Relaxed structures: Mg2LaZn2Sn2

Films of Mg2LaZn2Sn2 with (11-20) faces were cut to different thicknesses. Each has the bulk's composition, and bare surfaces. Indices refer to the conventional cell of the ordered crystal (R-3m). The in-plane lattice was held at the bulk's, and all atoms relaxed.

Mg2LaZn2Sn2 (R-3m), relaxed in PBEsol:
{"group": "R-3m", "cell": {"a": 4.688, "c": 24.592}, "sites": [["La", "3a", 0, 0, 0], ["Mg", "6c", 0, 0, 0.1379], ["Sn", "6c", 0, 0, 0.2567], ["Zn", "6c", 0, 0, 0.4456]]}

The (11-20) surface of Mg2LaZn2Sn2 (R-3m), 4.7 Å film, relaxed in r2SCAN:
14
Lattice="8.7733 0.0367 0 -2.5584 7.7421 0 0 0 15.345" pbc="T T F"
Mg 4.306 2.567 6.235
Mg 1.909 5.212 6.235
Sn 1.437 2.201 6.523
Sn 4.778 5.577 6.523
Zn 5.639 0.074 6.555
Zn 0.576 7.705 6.555
La -1.279 3.871 6.986
La 0 0 8.359
Sn 6.057 1.706 8.822
Zn 1.855 3.834 8.79
Zn 4.36 3.945 8.79
Sn 0.158 6.072 8.822
Mg 3.189 1.341 9.11
Mg 3.026 6.438 9.11

The (11-20) surface of Mg2LaZn2Sn2 (R-3m), 4.7 Å film, relaxed in PBEsol:
14
Lattice="8.6327 0.0023 0 -2.5476 7.7094 0 0 0 15.345" pbc="T T F"
Mg 4.236 2.532 6.218
Mg 1.849 5.179 6.218
Sn 1.38 2.166 6.508
Sn 4.705 5.545 6.508
Zn 5.575 0.059 6.589
Zn 0.51 7.652 6.589
La -1.274 3.855 6.983
La 0 0 8.362
Sn 5.978 1.691 8.837
Zn 1.784 3.798 8.756
Zn 4.301 3.914 8.756
Sn 0.107 6.021 8.837
Mg 3.123 1.325 9.127
Mg 2.962 6.387 9.127

The (11-20) surface of Mg2LaZn2Sn2 (R-3m), 7.0 Å film, relaxed in r2SCAN:
21
Lattice="8.7733 0.0367 0 -2.5584 7.7421 0 0 0 17.6899" pbc="T T F"
Zn 5.676 0.294 6.399
Sn 1.43 2.002 6.399
Mg 4.239 2.742 6.354
Mg 1.976 5.037 6.354
Sn 4.785 5.777 6.399
Zn 0.539 7.484 6.399
La -1.279 3.871 6.66
La 0 0 8.845
Mg 3.144 1.263 8.845
Sn 5.993 1.883 8.845
Zn 0.948 3.173 8.845
Zn 5.267 4.606 8.845
Sn 0.222 5.896 8.845
Mg 3.071 6.515 8.845
La -1.279 3.871 11.03
Zn 5.676 0.294 11.291
Sn 1.43 2.002 11.291
Mg 4.239 2.742 11.336
Mg 1.976 5.037 11.336
Sn 4.785 5.777 11.291
Zn 0.539 7.484 11.291

The (11-20) surface of Mg2LaZn2Sn2 (R-3m), 7.0 Å film, relaxed in PBEsol:
21
Lattice="8.6327 0.0023 0 -2.5476 7.7094 0 0 0 17.6899" pbc="T T F"
Sn 1.355 1.95 6.408
Mg 4.159 2.728 6.357
Mg 1.926 4.984 6.357
Sn 4.73 5.762 6.408
Zn 5.611 0.301 6.456
Zn 0.474 7.411 6.456
La -1.274 3.855 6.65
La 0 0 8.845
Mg 3.104 1.259 8.845
Sn 5.949 1.876 8.845
Zn 0.908 3.149 8.845
Zn 5.178 4.563 8.845
Sn 0.136 5.836 8.845
Mg 2.981 6.453 8.845
La -1.274 3.855 11.04
Zn 5.611 0.301 11.234
Zn 0.474 7.411 11.234
Sn 1.355 1.95 11.282
Mg 4.159 2.728 11.332
Mg 1.926 4.984 11.332
Sn 4.73 5.762 11.282

The (11-20) surface of Mg2LaZn2Sn2 (R-3m), 9.4 Å film, relaxed in r2SCAN:
28
Lattice="8.7733 0.0367 0 -2.5584 7.7421 0 0 0 20.0349" pbc="T T F"
Mg 4.244 2.692 6.219
Mg 1.97 5.087 6.219
Zn 5.672 0.31 6.42
Zn 0.543 7.469 6.42
Sn 1.422 2.036 6.465
Sn 4.793 5.742 6.465
La -1.279 3.871 6.733
La 0 0 8.669
Mg 3.266 1.174 8.808
Zn 1.802 3.577 8.78
Zn 4.413 4.202 8.78
Mg 2.948 6.605 8.808
Sn 6.086 1.945 8.888
Sn 0.128 5.834 8.888
Sn 1.408 1.963 11.147
Sn 4.807 5.816 11.147
Mg 4.228 2.734 11.227
Mg 1.987 5.045 11.227
Zn 5.692 0.331 11.255
Zn 0.522 7.448 11.255
La -1.279 3.871 11.366
La 0 0 13.302
Sn 6.072 1.871 13.57
Zn 1.822 3.598 13.615
Zn 4.392 4.181 13.615
Sn 0.143 5.907 13.57
Mg 3.25 1.216 13.816
Mg 2.965 6.563 13.816

The (11-20) surface of Mg2LaZn2Sn2 (R-3m), 9.4 Å film, relaxed in PBEsol:
28
Lattice="8.6327 0.0023 0 -2.5476 7.7094 0 0 0 20.0349" pbc="T T F"
Mg 4.172 2.67 6.218
Mg 1.913 5.042 6.218
Zn 5.614 0.312 6.478
Sn 1.357 2 6.474
Sn 4.728 5.711 6.474
Zn 0.471 7.4 6.478
La -1.274 3.855 6.771
La 0 0 8.685
Mg 3.206 1.164 8.808
Zn 1.718 3.547 8.775
Zn 4.367 4.165 8.775
Mg 2.879 6.547 8.808
Sn 6.016 1.916 8.919
Sn 0.069 5.796 8.919
Sn 1.342 1.941 11.116
Sn 4.743 5.77 11.116
Mg 4.153 2.693 11.227
Mg 1.932 5.019 11.227
Zn 5.641 0.31 11.26
La -1.274 3.855 11.35
Zn 0.444 7.402 11.26
La 0 0 13.263
Sn 6.001 1.857 13.561
Zn 1.745 3.545 13.557
Zn 4.34 4.167 13.557
Sn 0.084 5.855 13.561
Mg 3.187 1.187 13.817
Mg 2.898 6.525 13.817

The (11-20) surface of Mg2LaZn2Sn2 (R-3m), 11.7 Å film, relaxed in r2SCAN:
35
Lattice="8.7733 0.0367 0 -2.5584 7.7421 0 0 0 22.3798" pbc="T T F"
Mg 4.238 2.706 6.226
Mg 1.977 5.072 6.226
Zn 5.67 0.331 6.419
Zn 0.545 7.448 6.419
Sn 1.425 2.011 6.477
Sn 4.79 5.768 6.477
La -1.279 3.871 6.746
La 0 0 8.741
Mg 3.26 1.159 8.797
Zn 1.782 3.519 8.796
Zn 4.433 4.259 8.796
Mg 2.955 6.619 8.797
Sn 6.074 1.966 8.875
Sn 0.141 5.813 8.875
Zn 5.655 0.405 11.19
Sn 1.371 1.874 11.19
Mg 4.198 2.822 11.19
La -1.279 3.871 11.19
Mg 2.017 4.957 11.19
Sn 4.844 5.905 11.19
Zn 0.56 7.374 11.19
Sn 6.074 1.966 13.505
Sn 0.141 5.813 13.505
La 0 0 13.639
Mg 3.26 1.159 13.583
Zn 1.782 3.519 13.584
Zn 4.433 4.259 13.584
Mg 2.955 6.619 13.583
La -1.279 3.871 15.633
Sn 1.425 2.011 15.902
Sn 4.79 5.768 15.902
Zn 5.67 0.331 15.961
Zn 0.545 7.448 15.961
Mg 4.238 2.706 16.154
Mg 1.977 5.072 16.154

The (11-20) surface of Mg2LaZn2Sn2 (R-3m), 11.7 Å film, relaxed in PBEsol:
35
Lattice="8.6327 0.0023 0 -2.5476 7.7094 0 0 0 22.3798" pbc="T T F"
Mg 4.163 2.686 6.244
Mg 1.922 5.026 6.244
Zn 5.609 0.318 6.47
Sn 1.355 1.975 6.494
Sn 4.731 5.736 6.494
Zn 0.476 7.393 6.47
La -1.274 3.855 6.786
La 0 0 8.769
Mg 3.196 1.15 8.814
Zn 1.689 3.482 8.807
Zn 4.396 4.23 8.807
Mg 2.889 6.562 8.814
Sn 5.999 1.93 8.892
Sn 0.086 5.781 8.892
Zn 5.595 0.384 11.19
Sn 1.308 1.854 11.19
Mg 4.13 2.795 11.19
La -1.274 3.855 11.19
Mg 1.955 4.917 11.19
Sn 4.777 5.858 11.19
Zn 0.49 7.328 11.19
Sn 5.999 1.93 13.488
Sn 0.086 5.781 13.488
La 0 0 13.611
Mg 3.196 1.15 13.566
Zn 1.689 3.482 13.573
Zn 4.396 4.23 13.573
Mg 2.889 6.562 13.566
La -1.274 3.855 15.594
Zn 5.609 0.318 15.91
Sn 1.355 1.975 15.886
Sn 4.731 5.736 15.886
Zn 0.476 7.393 15.91
Mg 4.163 2.686 16.136
Mg 1.922 5.026 16.136
